Computed properties of PtRhCo8 (P21/m)

PtRhCo8 was derived from IrCo4 (I4/m) by replacing Ir by Rh, then making a 2 + 2 superlattice of Rh and Pt (100) planes ({310} on the underlying cubic axes).

VASP relaxed the cell in PBEsol, with PBE PAW potentials (Co, Rh_pv, Pt), a 450 eV cutoff, Gaussian smearing of 0.1 eV. That geometry also served for r2SCAN (VASP). A copy was also relaxed with the machine-learned potential MACE-MPA-0.

Computing times, on virtual CPUs of a shared Intel Xeon server
Method | k-points | One run
PBEsol (VASP) | 9×6×3 | 8.6 min on 16 CPUs
r2SCAN (VASP) | 9×6×3 | 24 min on 16 CPUs
MACE-MPA-0 | n/a | under 1 s on 1 CPU
One run is the wall time to compute the 20-atom cell from scratch, at fixed geometry with those k-points, plus any analysis of its bands, orbitals and charges, which differs between methods.

The spins were started parallel, and another order may lie lower.

Property | PBEsol | MACE-MPA-0 | r2SCAN
Formation energy (eV/atom) | 0.017 | −0.002 | n/a
Spin moment per atom (μB) | 1.44 | n/a | 1.61
Volume per atom (Å³) | 11.30 | 11.91 | n/a
Bulk modulus (GPa) | n/a | 209 | n/a

It has no band gap in PBEsol, and the states at the Fermi level are mainly Co d.

At 0 K, MACE-MPA-0 finds no imaginary vibration in a supercell of 80 atoms.

{"space_group": "P21/m (No. 11)", "abc_angstrom": [5.635, 3.559, 11.272], "angles": [90, 90.01, 90], "sites": [["Co", "2e", 0.5586, 0.75, 0.0779], ["Co", "2e", 0.4457, 0.25, 0.4237], ["Co", "2e", 0.058, 0.25, 0.8255], ["Co", "2e", 0.0549, 0.25, 0.3287], ["Co", "2e", 0.8442, 0.25, 0.0292], ["Co", "2e", 0.1535, 0.75, 0.4728], ["Co", "2e", 0.3478, 0.75, 0.2803], ["Co", "2e", 0.6561, 0.25, 0.224], ["Pt", "2e", 0.2501, 0.25, 0.1257], ["Rh", "2e", 0.2497, 0.25, 0.6242]]}